Monoclinic Ba3Sr3AsP2Br3 from first principles

This crystal was built from BaSrPBr (R3m) by replacing 33.3% of the P by As in an ordered pattern.

r2SCAN: meta-GGA DFT (our DFT code), gave the structure
HSE06: hybrid DFT (VASP), at the r2SCAN geometry
PBEsol: plane-wave DFT (our DFT code), relaxed for itself

Computing times, on virtual CPUs of a shared AMD EPYC server
Method | k-points | One run
r2SCAN (our DFT code) | 4×4×3 | 2.5 min on 1 CPU
PBEsol (our DFT code) | 4×4×3 | 93 s on 1 CPU
r2SCAN+D3(BJ)-ATM (our DFT code) | 4×4×3 | 1.9 min on 1 CPU
HSE06 (VASP) | 2×2×2 | not given
DD-r2SCANH (our DFT code) | 2×2×2 | 2.7 min on 1 CPU
One run is the wall time to compute the 12-atom cell from scratch, at fixed geometry with those k-points, plus any analysis of its bands, orbitals and charges, which differs between methods. One run of DD-r2SCANH (our DFT code) leaves out the run for its permittivity.

The formation energy's elemental references include the Br2 molecule and orthorhombic P.

Property | Method and value
Band gap (eV) | r2SCAN gives 1.67, HSE06 gives 2.10, PBEsol gives 1.24
Formation energy (eV/atom) | r2SCAN gives −1.892, PBEsol gives −1.650
Volume per atom (Å³) | r2SCAN gives 35.17, PBEsol gives 33.65
Mean static permittivity | r2SCAN gives 12.2
Bulk modulus (GPa) | PBEsol gives 31
Long-wavelength refractive index | r2SCAN gives 2.25

In r2SCAN the gap is nearly direct in this ordered cell; the valence edge is mainly As p and P p; the conduction edge is mainly Ba d and Sr d. The hybrid DD-r2SCANH in our DFT code disagrees on the band gap, giving 2.65 eV.

At 0 K, r2SCAN finds no imaginary vibration at the zone centre.

The crystal is monoclinic (Cm). Its primitive cell in POSCAR format:
Ba3Sr3AsP2Br3
1.0
0.0001 7.9792 0
6.9103 3.9897 0.0001
-2.3035 -1.3299 -7.6536
As P Br Sr Ba
1 2 3 3 3
Direct
0.6667 0.4074 0.2219
0.9999 0.7405 0.2216
0.3334 0.0738 0.2216
0.0002 0.2309 0.6946
0.3332 0.5644 0.6946
0.6667 0.8993 0.6947
0.6667 0.1354 0.4213
0.0051 0.4736 0.4209
0.3283 0.812 0.4209
0.0042 0.9949 0.9972
0.3292 0.3324 0.9972
0.6667 0.6698 0.9967